Computed properties of Al5InP2As3Sb (P1)

This crystal was modelled from Al6P2As3Sb (Cm; itself made from AlAs by substitution) by replacing 16.7% of the Al by In in an ordered pattern.

Our DFT code relaxed the cell in r2SCAN, with our DFT code's soft PAW datasets, plane waves to 500 eV, Gaussian smearing of 0.02 eV. A copy was also relaxed with PBE (our DFT code) and the machine-learned potential PET-MAD-S 1.6.

Computing times, on virtual CPUs of a shared Intel Xeon (Granite Rapids) server
Method | k-points | One run
r2SCAN (our DFT code) | 5×5×4 | 3.9 min on 2 CPUs
r2SCAN (VASP) | 5×5×4 | not given
PBE (our DFT code) | 5×5×4 | 4 min on 1 CPU
PET-MAD-S 1.6 | n/a | under 1 s on 1 CPU
One run is the wall time to compute the 12-atom cell from scratch, at fixed geometry with those k-points, plus any analysis of its bands, orbitals and charges, which differs between methods.

The formation energy's elemental references include orthorhombic P.

Property | r2SCAN | PBE | PET-MAD-S 1.6
Band gap (eV) | 1.69 | 1.15 | n/a
Formation energy (eV/atom) | −0.541 | −0.415 | −0.520
Volume per atom (Å³) | 23.87 | 24.44 | 23.95
Bulk modulus (GPa) | n/a | 65 | 66

In r2SCAN the gap is nearly direct; the valence edge is mainly As p and Sb p. The tight-binding model GFN1-xTB has no result, as it failed a test of convergence.

At 0 K, PBE finds no imaginary vibration at the zone centre. Its r2SCAN energy of mixing from Al6P2As3Sb and In6P2As3Sb in the Cm structure is −4 meV/atom.

Triclinic, P1 (No. 1), with a = 6.686 Å, b = 7.028 Å, c = 7.037 Å, α = 60.0°, β = 90.0°, γ = 89.9°
In (0.002, 0.993, 0.666)
Al (0.515, 0.660, 0.988), (0.998, 0.333, 0.008), (0.515, 0.018, 0.328), (0.973, 0.675, 0.324), (0.503, 0.319, 0.686)
P (0.871, 0.649, 0.013), (0.871, 0.007, 0.314)
As (0.398, 0.997, 0.667), (0.370, 0.333, 0.003), (0.871, 0.347, 0.672)
Sb (0.369, 0.668, 0.331)